Crystal record: Pt6Au5Zn (P-6m2)

The starting structure is that of PtAu (P-6m2), with 1/6 of the Au replaced by Zn in one ordered arrangement.

Structure relaxed by PBEsol in the program VASP. Relaxed separately: the machine-learned potential PET-MAD-S 1.6.

Computing times, on virtual CPUs of a shared server
Method | k-points | One run
PBEsol (VASP) | 13×13×1 | 2.5 min on 2 CPUs
PET-MAD-S 1.6 | n/a | under 1 s on 1 CPU
One run is the wall time to compute the 12-atom cell from scratch, at fixed geometry with those k-points, plus any analysis of its bands, orbitals and charges, which differs between methods.

The density of states is a broadened average over interpolated bands, and can be 20% or more from the value at the Fermi level itself. The k-mesh alone can make changes of about 3% in the density of states, so its trend here is hardly resolved.

The crystal is hexagonal, P-6m2 (No. 187), with a = 2.785 Å, c = 28.019 Å. Its sites are Zn 1a (0, 0, 0); Pt 2i (2/3, 1/3, 0.2448), 2i (2/3, 1/3, 0.0732), 2i (2/3, 1/3, 0.4149); Au 2g (0, 0, 0.1596), 2g (0, 0, 0.3299), 1b (0, 0, 1/2).

Property | PBEsol | PET-MAD-S 1.6
Formation energy (eV/atom) | −0.045 | −0.041
Volume per atom (Å³) | 15.68 | 16.16
Density of states within 0.4 eV of E_F (states/eV per atom) | 0.53 | n/a

It has no band gap in PBEsol, and the states at the Fermi level are mainly Pt d.

At 0 K, PET-MAD-S 1.6 finds a vibration that is very soft or unstable.